Relaxed structures: RbAuS2O8

One point defect at a time was put into RbAuS2O8: O vacancy (site 2 of 4); H interstitial; Cu interstitial. The perfect cell has 36 atoms. Its lattice was held, and the atoms relaxed.

RbAuS2O8 (P-1), relaxed in HSE06:
{"group": "P-1", "cell": {"a": 4.273, "b": 5.218, "c": 8.942, "alpha": 78.65, "beta": 88.74, "gamma": 75.49}, "sites": [["Au", "1g", 0, 0.5, 0.5], ["O", "2i", 0.2232, 0.7152, 0.599], ["O", "2i", 0.2501, 0.5966, 0.3178], ["O", "2i", 0.3301, 0.4345, 0.8568], ["O", "2i", 0.4552, 0.1712, 0.2274], ["Rb", "1a", 0, 0, 0], ["S", "2i", 0.4591, 0.5996, 0.7362]]}

A neutral O vacancy (site 2 of 4) in RbAuS2O8 (P-1), 36-atom cell, relaxed in HSE06:
35
Lattice="5.6408 4.9821 -0.131 7.1766 -5.1373 0.1357 1.1501 3.0397 -8.8471" pbc="T T T"
O 7.87 1.067 -7.518
O 3.425 1.23 -7.535
O 6.259 -0.674 -6.951
O 7.726 4.292 -6.975
O 11.19 1.57 -6.86
O 3.25 4.374 -6.784
S 8.352 5.531 -6.623
S 7.033 0.449 -6.525
S 10.877 0.447 -6.028
O 1.663 1.574 -6.022
O 6.131 1.592 -6.027
O 7.857 -0.042 -5.334
O 3.61 0.232 -5.302
O 4.891 5.185 -5.285
Au 9.277 1.092 -4.505
Au 4.913 1.491 -4.465
Au 6.236 6.427 -4.487
O 10.56 2.421 -3.751
O 6.122 2.8 -3.629
O 9.056 -2.412 -3.437
O 7.928 1.334 -2.904
O 3.772 1.358 -2.851
O 12.367 1.207 -2.68
S 2.803 2.441 -2.38
S 7.039 2.444 -2.437
S 5.66 -2.691 -2.294
O 7.745 3.668 -2.172
O 6.26 -1.414 -2.053
O 10.629 -1.446 -1.99
O 10.488 1.764 -1.37
O 2.108 1.854 -1.27
O 6.264 1.935 -1.332
Rb 4.313 -0.124 -0.061
Rb 8.489 -0.035 -0.129
Rb 0.067 -0.019 -0.032

A neutral O vacancy (site 2 of 4) in RbAuS2O8 (P-1), 36-atom cell, relaxed in PBEsol:
35
Lattice="5.5674 4.9062 -0.187 7.1061 -5.0863 0.1398 1.1667 3.0589 -8.8469" pbc="T T T"
O 7.828 1.08 -7.559
O 3.422 1.265 -7.573
O 7.589 4.259 -7.071
O 6.138 -0.633 -7.019
O 11.094 1.594 -6.91
O 3.203 4.318 -6.881
S 8.255 5.491 -6.71
S 6.955 0.47 -6.571
S 10.761 0.447 -6.09
O 6.093 1.658 -6.061
O 1.668 1.657 -6.041
O 7.757 -0.089 -5.37
O 4.865 5.084 -5.359
O 3.586 0.212 -5.327
Au 9.175 1.065 -4.541
Au 4.873 1.504 -4.486
Au 6.172 6.37 -4.548
O 10.436 2.432 -3.788
O 6.085 2.831 -3.64
O 8.976 -2.304 -3.422
O 3.736 1.315 -2.856
O 7.843 1.254 -2.922
O 12.234 1.139 -2.721
S 2.794 2.435 -2.366
S 6.99 2.413 -2.442
S 5.616 -2.651 -2.264
O 7.745 3.621 -2.161
O 6.237 -1.369 -2.009
O 10.585 -1.408 -1.948
O 10.361 1.719 -1.387
O 2.084 1.837 -1.252
O 6.196 1.905 -1.331
Rb 8.39 -0.056 -0.162
Rb 4.265 -0.115 -0.065
Rb 0.071 -0.011 -0.04

A neutral O vacancy (site 2 of 4) in RbAuS2O8 (P-1), 36-atom cell, relaxed in r2SCAN:
35
Lattice="5.6163 4.8281 -0.1074 7.0507 -4.873 0.0449 1.2066 2.8368 -8.7465" pbc="T T T"
O 7.822 0.935 -7.509
O 3.463 1.031 -7.501
O 6.137 -0.739 -6.911
O 11.112 1.442 -6.914
O 7.694 3.982 -6.857
O 3.284 3.984 -6.66
S 6.958 0.364 -6.499
S 8.341 5.228 -6.541
S 10.786 0.352 -6.033
O 1.687 1.467 -6.012
O 6.105 1.554 -6.011
O 7.768 -0.15 -5.297
O 3.604 0.106 -5.215
O 4.932 4.846 -5.183
Au 9.196 1.038 -4.507
Au 4.891 1.439 -4.422
Au 6.246 6.172 -4.424
O 10.456 2.442 -3.8
O 6.094 2.807 -3.617
O 8.944 -2.174 -3.522
O 7.87 1.299 -2.873
O 3.758 1.308 -2.778
O 12.255 1.234 -2.682
S 5.582 -2.483 -2.357
S 2.805 2.433 -2.353
S 7.005 2.443 -2.418
O 6.194 -1.195 -2.161
O 7.738 3.663 -2.17
O 10.529 -1.185 -2.097
O 10.385 1.859 -1.379
O 6.221 1.963 -1.297
O 2.094 1.901 -1.216
Rb 8.383 0.04 -0.181
Rb 4.263 -0.064 -0.056
Rb 0.052 -0.006 -0.01

A neutral H interstitial in RbAuS2O8 (P-1), 36-atom cell, spin-polarized, relaxed in HSE06:
37
Lattice="5.6408 4.9821 -0.131 7.1766 -5.1373 0.1357 1.1501 3.0397 -8.8471" pbc="T T T"
O 7.625 0.774 -7.583
O 12.165 1.039 -7.56
O 3.503 1.042 -7.529
O 7.684 4.24 -6.87
O 3.405 4.483 -6.947
O 6.091 -0.862 -6.795
S 8.375 5.462 -6.588
S 11.33 0.529 -6.507
S 6.938 0.395 -6.403
O 10.439 1.68 -6.073
H 5.743 -1.382 -6.047
O 5.976 1.497 -6.049
O 1.798 1.603 -6.013
O 4.986 5.276 -5.403
O 7.718 -0.003 -5.247
O 3.614 0.156 -5.236
Au 0.626 1.527 -4.41
Au 4.848 1.475 -4.399
Au 9.203 1.525 -4.393
O 6.089 2.78 -3.603
O 10.626 2.916 -3.576
O 9.073 -2.33 -3.45
O 12.299 1.313 -2.801
O 3.719 1.381 -2.796
O 7.924 1.389 -2.773
S 2.767 2.515 -2.368
S 6.972 2.477 -2.367
S 5.755 -2.489 -2.228
O 7.632 3.727 -2.113
O 10.64 -1.403 -1.968
O 6.542 -1.363 -1.804
O 2.026 1.947 -1.282
O 10.559 1.911 -1.343
O 6.179 1.961 -1.282
Rb 8.5 -0.043 -0.217
Rb 5.696 4.973 -0.244
Rb 4.25 0.001 -0.034

A neutral H interstitial in RbAuS2O8 (P-1), 36-atom cell, spin-polarized, relaxed in PBEsol:
37
Lattice="5.5674 4.9062 -0.187 7.1061 -5.0863 0.1398 1.1667 3.0589 -8.8469" pbc="T T T"
O 7.596 0.781 -7.604
O 3.495 1.072 -7.558
O 12.064 1.069 -7.633
O 7.53 4.207 -6.98
O 6.034 -0.876 -6.858
O 10.392 -0.577 -6.878
S 8.27 5.411 -6.671
S 11.211 0.575 -6.569
S 6.89 0.376 -6.424
H 11.255 3.422 -6.324
O 5.928 1.507 -6.077
O 10.368 1.789 -6.113
O 1.809 1.678 -6.021
O 4.923 5.207 -5.467
O 7.662 -0.05 -5.251
O 3.572 0.105 -5.259
Au 9.111 1.544 -4.45
Au 4.804 1.445 -4.414
Au 0.632 1.558 -4.406
O 6.028 2.793 -3.618
O 8.997 -2.226 -3.429
O 4.938 -1.947 -3.417
O 3.674 1.319 -2.793
O 7.857 1.323 -2.822
O 12.148 1.267 -2.84
S 6.921 2.439 -2.387
S 2.76 2.496 -2.348
S 5.699 -2.429 -2.198
O 7.608 3.689 -2.117
O 10.603 -1.38 -1.923
O 6.51 -1.312 -1.748
O 10.412 1.884 -1.369
O 1.997 1.924 -1.257
O 6.13 1.905 -1.291
Rb 8.437 -0.01 -0.256
Rb 0.072 0.011 -0.11
Rb 4.222 -0.008 -0.033

A neutral H interstitial in RbAuS2O8 (P-1), 36-atom cell, spin-polarized, relaxed in r2SCAN:
37
Lattice="5.6163 4.8281 -0.1074 7.0507 -4.873 0.0449 1.2066 2.8368 -8.7465" pbc="T T T"
O 7.633 0.756 -7.554
O 5.004 5.805 -7.627
O 3.499 0.913 -7.513
O 6.06 -0.887 -6.836
O 7.636 3.972 -6.799
O 3.364 4.176 -6.821
S 11.215 0.468 -6.502
S 8.345 5.195 -6.531
S 6.91 0.36 -6.391
H 11.298 3.4 -6.214
O 5.945 1.474 -6.052
O 10.366 1.67 -6.08
O 1.807 1.515 -5.988
O 4.994 4.943 -5.304
O 7.654 -0.071 -5.215
O 3.612 0.038 -5.201
Au 0.648 1.411 -4.353
Au 4.826 1.417 -4.374
Au 9.125 1.503 -4.39
O 6.051 2.777 -3.593
O 8.949 -2.115 -3.512
O 4.923 -1.888 -3.484
O 7.859 1.336 -2.756
O 12.171 1.291 -2.788
O 3.703 1.3 -2.745
S 6.935 2.46 -2.355
S 5.679 -2.323 -2.254
S 2.77 2.464 -2.332
O 7.629 3.704 -2.121
O 10.537 -1.189 -2.041
O 6.489 -1.205 -1.836
O 10.439 1.948 -1.337
O 6.137 1.971 -1.253
O 2.022 1.919 -1.228
Rb 8.42 0.01 -0.193
Rb 0.072 0.001 -0.062
Rb 4.225 0.027 -0.042

A neutral Cu interstitial in RbAuS2O8 (P-1), 36-atom cell, spin-polarized, relaxed in HSE06:
37
Lattice="5.6408 4.9821 -0.131 7.1766 -5.1373 0.1357 1.1501 3.0397 -8.8471" pbc="T T T"
O 3.448 1.107 -7.557
O 7.786 0.52 -7.363
O 12.13 1.07 -7.411
O 5.781 -0.816 -7.01
O 7.709 4.233 -6.917
O 3.423 4.421 -6.87
S 8.381 5.456 -6.614
S 6.729 0.208 -6.47
S 11.354 0.44 -6.382
O 6.003 1.506 -6.142
O 1.805 1.56 -5.954
O 10.419 1.553 -5.835
Cu 11.282 3.252 -5.382
O 3.671 0.143 -5.299
O 5.048 5.157 -5.331
O 7.098 -0.424 -5.168
Au 4.859 1.531 -4.49
Au 9.031 1.331 -4.316
Au 0.671 1.439 -4.332
O 6.046 2.864 -3.669
O 9.056 -2.365 -3.389
O 5.355 -1.796 -3.379
O 3.769 1.386 -2.863
O 7.706 1.313 -2.78
O 12.31 1.272 -2.746
S 6.892 2.514 -2.414
S 2.812 2.47 -2.348
S 5.925 -2.426 -2.154
O 7.665 3.706 -2.197
O 10.643 -1.428 -1.939
O 6.825 -1.509 -1.517
O 10.525 2.063 -1.42
O 2.139 1.835 -1.255
O 6.052 2.128 -1.308
Rb 8.621 0.116 -0.32
Rb 0.123 -0.028 -0.07
Rb 4.311 -0.019 -0.067

A neutral Cu interstitial in RbAuS2O8 (P-1), 36-atom cell, spin-polarized, relaxed in PBEsol:
37
Lattice="5.5674 4.9062 -0.187 7.1061 -5.0863 0.1398 1.1667 3.0589 -8.8469" pbc="T T T"
O 3.468 1.129 -7.602
O 11.947 1.038 -7.53
O 7.779 0.695 -7.418
O 5.865 -0.779 -6.98
O 7.586 4.191 -7.03
O 3.306 4.33 -6.939
S 8.282 5.418 -6.717
S 6.768 0.313 -6.471
S 11.186 0.415 -6.466
O 5.968 1.587 -6.142
O 1.779 1.64 -6.037
O 10.267 1.553 -5.9
O 4.979 5.058 -5.427
O 3.609 0.146 -5.31
Cu 5.699 -1.655 -5.213
O 7.233 -0.283 -5.152
Au 4.822 1.521 -4.485
Au 0.649 1.48 -4.394
Au 8.958 1.307 -4.335
O 6.043 2.845 -3.648
O 8.979 -2.26 -3.435
O 5.135 -1.849 -3.388
O 3.712 1.338 -2.853
O 7.704 1.236 -2.75
O 12.168 1.211 -2.819
S 2.769 2.471 -2.365
S 6.869 2.453 -2.378
S 5.83 -2.414 -2.165
O 7.651 3.65 -2.128
O 10.568 -1.382 -1.931
O 6.726 -1.416 -1.62
O 10.424 1.972 -1.405
O 2.047 1.848 -1.276
O 6.011 2.031 -1.283
Rb 8.518 0.019 -0.226
Rb 0.073 -0.014 -0.063
Rb 4.233 -0.032 -0.09
